Relaxed structures: BiSeI

In BiSeI, one I atom in 8 was replaced by S or Te. All runs used one cell of 24 atoms, in which the atoms and the lattice relaxed.

BiSeI (Pnma), relaxed in rev-vdW-DF2 (VASP):
{"group": "Pnma", "cell": {"a": 8.753, "b": 4.233, "c": 10.648}, "sites": [["Bi", "4c", 0.1305, 0.25, 0.1282], ["I", "4c", 0.0154, 0.25, 0.672], ["Se", "4c", 0.1707, 0.75, 0.9482]]}

BiSeI (Pnma), relaxed in LDA (CP2K):
{"group": "Pnma", "cell": {"a": 8.6, "b": 4.176, "c": 10.43}, "sites": [["Bi", "4c", 0.1316, 0.25, 0.1281], ["I", "4c", 0.0134, 0.25, 0.669], ["Se", "4c", 0.1719, 0.75, 0.9471]]}

S substituting for I in BiSeI (Pnma), 1 in 8, spin-polarized, relaxed in r2SCAN+D3(BJ) (VASP):
24
Lattice="0 -8.4314 0 8.7914 0 0.0537 0.0667 4.2157 10.5966" pbc="T T T"
Se 1.448 -7.377 0.508
Se 1.526 -3.162 0.484
Bi 7.663 -7.377 1.441
Bi 7.749 -3.162 1.471
I 4.504 -5.242 1.846
I 4.504 -1.081 1.846
I 0.184 -5.289 3.468
I 0.184 -1.035 3.468
Bi 3.434 -3.162 4.038
Bi 3.321 1.054 3.987
Se 5.925 1.054 4.786
Se 5.951 -3.162 4.881
Se 2.956 -5.321 5.915
Se 2.956 -1.002 5.915
Bi 5.539 -5.381 6.797
Bi 5.539 -0.943 6.797
I 8.703 -3.162 7.171
I 8.656 1.054 7.166
S 4.283 1.054 8.279
I 4.301 -3.162 8.825
Bi 1.137 -1.065 9.211
Bi 1.137 3.173 9.211
Se 7.349 -1.033 10.147
Se 7.349 3.141 10.147

S substituting for I in BiSeI (Pnma), 1 in 8, spin-polarized, relaxed in rev-vdW-DF2 (VASP):
24
Lattice="0 -8.4372 0 8.7328 0 0.0643 0.0794 4.2186 10.5431" pbc="T T T"
Se 1.455 -7.383 0.546
Se 1.533 -3.164 0.523
Bi 7.558 -7.383 1.443
Bi 7.64 -3.164 1.476
I 4.471 -5.249 1.796
I 4.471 -1.079 1.796
I 0.19 -5.294 3.474
I 0.19 -1.034 3.474
Bi 3.392 -3.164 4.032
Bi 3.256 1.055 3.965
Se 5.906 1.055 4.728
Se 5.947 -3.164 4.835
Se 2.919 -5.324 5.918
Se 2.919 -1.004 5.918
Bi 5.545 -5.412 6.789
Bi 5.545 -0.916 6.789
I 8.652 -3.164 7.133
I 8.605 1.055 7.118
S 4.268 1.055 8.256
I 4.278 -3.164 8.803
Bi 1.202 -1.063 9.169
Bi 1.202 3.173 9.169
Se 7.299 -1.033 10.07
Se 7.299 3.143 10.07

S substituting for I in BiSeI (Pnma), 1 in 8, spin-polarized, relaxed in LDA (CP2K):
24
Lattice="0 -8.3148 0 8.5712 0 0.0522 0.0646 4.1574 10.3647" pbc="T T T"
Se 1.525 -3.118 0.541
Se 1.453 -7.275 0.553
Bi 7.42 -7.275 1.402
Bi 7.493 -3.118 1.437
I 4.39 -5.173 1.728
I 4.39 -1.064 1.728
I 0.166 -5.218 3.45
I 0.166 -1.019 3.45
Bi 3.194 1.039 3.872
Bi 3.319 -3.118 3.953
Se 5.807 1.039 4.644
Se 5.845 -3.118 4.758
Se 2.835 -5.245 5.798
Se 2.835 -0.991 5.798
Bi 5.42 -5.332 6.666
Bi 5.42 -0.904 6.666
I 8.5 -3.118 6.995
I 8.452 1.039 6.982
S 4.104 1.039 8.089
I 4.201 -3.118 8.676
Bi 1.196 -1.04 9.027
Bi 1.196 3.119 9.027
Se 7.153 -1.019 9.882
Se 7.153 3.097 9.882

Te substituting for I in BiSeI (Pnma), 1 in 8, spin-polarized, relaxed in r2SCAN+D3(BJ) (VASP):
24
Lattice="0 -8.484 0 8.8221 0 -0.0151 -0.0183 4.242 10.5852" pbc="T T T"
Se 1.446 -7.424 0.524
Se 1.466 -3.182 0.531
Bi 7.683 -7.424 1.373
Bi 7.71 -3.182 1.404
I 4.502 -5.288 1.77
I 4.502 -1.075 1.77
I 0.123 -5.322 3.466
I 0.123 -1.041 3.466
Bi 3.391 -3.182 3.943
Bi 3.323 1.061 3.932
Se 5.913 1.061 4.745
Se 5.926 -3.182 4.761
Se 2.957 -5.338 5.832
Se 2.957 -1.025 5.832
Bi 5.553 -5.351 6.698
Bi 5.553 -1.012 6.698
I 8.708 -3.182 7.103
I 8.679 1.061 7.092
Te 4.155 1.061 8.572
I 4.275 -3.182 8.723
Bi 1.061 -1.058 9.233
Bi 1.061 3.179 9.233
Se 7.289 -1.038 10.069
Se 7.289 3.159 10.069

Te substituting for I in BiSeI (Pnma), 1 in 8, spin-polarized, relaxed in rev-vdW-DF2 (VASP):
24
Lattice="0 -8.4798 0 8.76 0 -0.0161 -0.0194 4.2399 10.5349" pbc="T T T"
Se 1.458 -7.42 0.56
Se 1.469 -3.18 0.573
Bi 7.578 -7.42 1.356
Bi 7.592 -3.18 1.389
I 4.468 -5.284 1.734
I 4.468 -1.076 1.734
I 0.124 -5.318 3.474
I 0.124 -1.042 3.474
Bi 3.31 -3.18 3.94
Bi 3.24 1.06 3.911
Se 5.898 -3.18 4.709
Se 5.883 1.06 4.679
Se 2.917 -5.342 5.848
Se 2.917 -1.018 5.848
Bi 5.57 -5.357 6.668
Bi 5.57 -1.002 6.668
I 8.648 -3.18 7.047
I 8.614 1.06 7.032
Te 4.113 1.06 8.547
I 4.238 -3.18 8.697
Bi 1.122 -1.051 9.192
Bi 1.122 3.171 9.192
Se 7.222 -1.037 9.976
Se 7.222 3.157 9.976

Te substituting for I in BiSeI (Pnma), 1 in 8, spin-polarized, relaxed in LDA (CP2K):
24
Lattice="0 -8.3618 0 8.6145 0 -0.0184 -0.0222 4.1809 10.3306" pbc="T T T"
Se 1.443 -7.317 0.563
Se 1.453 -3.136 0.578
Bi 7.445 -7.317 1.328
Bi 7.456 -3.136 1.361
I 4.379 -5.211 1.661
I 4.379 -1.06 1.661
I 0.107 -5.244 3.438
I 0.107 -1.028 3.438
Bi 3.184 1.045 3.828
Bi 3.252 -3.136 3.861
Se 5.812 -3.136 4.608
Se 5.796 1.045 4.578
Se 2.855 -5.266 5.735
Se 2.855 -1.005 5.735
Bi 5.474 -5.285 6.536
Bi 5.474 -0.986 6.536
I 8.518 -3.136 6.883
I 8.484 1.045 6.87
Te 4.067 1.045 8.415
I 4.174 -3.136 8.55
Bi 1.107 -1.035 9.018
Bi 1.107 3.126 9.018
Se 7.089 -1.023 9.774
Se 7.089 3.114 9.774
